Tetragonal ScPd4Au3 from first principles

The starting structure is a calculated one from the Alexandria database (agm006036256).

Method
Our DFT code relaxed the cell in r2SCAN, with our DFT code's soft PAW datasets, plane waves to 500 eV, Gaussian smearing of 0.1 eV. A copy was also relaxed with PBEsol (our DFT code) and the machine-learned potential SevenNet-0.

Computing times, on virtual CPUs of a shared Intel Xeon server
Method | k-points | One run
r2SCAN (our DFT code) | 9×9×9 | 2 min on 2 CPUs
r2SCAN (VASP) | 9×9×9 | not given
PBEsol (our DFT code) | 9×9×9 | 89 s on 1 CPU
HSE06 (our DFT code) | 9×9×9 | 1.7 min on 16 CPUs
HISS (our DFT code) | 9×9×9 | 98 s on 16 CPUs
SevenNet-0 | n/a | under 1 s on 1 CPU
One run is the wall time to compute the 8-atom cell from scratch, at fixed geometry with those k-points, plus any analysis of its bands, orbitals and charges, which differs between methods.

The density of states is a broadened average over interpolated bands, and can be 20% or more from the value at the Fermi level itself.

Structure
Tetragonal, I4/mmm (No. 139), with a = 4.125 Å, c = 15.295 Å
Sc 2a (0, 0, 0)
Pd 8g (0, 1/2, 0.1227)
Au 2b (0, 0, 1/2), 4e (0, 0, 0.2522)

Properties
Property | r2SCAN | PBEsol | SevenNet-0
Formation energy (eV/atom) | −0.518 | −0.494 | −0.498
Volume per atom (Å³) | 16.26 | 15.83 | 16.75
Bulk modulus (GPa) | n/a | 176 | 145
Density of states at E_F (states/eV per atom) | 0.28 | 0.28 | n/a
Shear modulus (GPa) | n/a | 56 | 31
Debye temperature from elasticity (K) | n/a | 268 | 202
Highest phonon at Γ (cm⁻¹) | n/a | 216 | 169

It has no band gap in r2SCAN. It has none in HSE06 or HISS either.

Stability
At 0 K, PBEsol finds no imaginary vibration at the zone centre.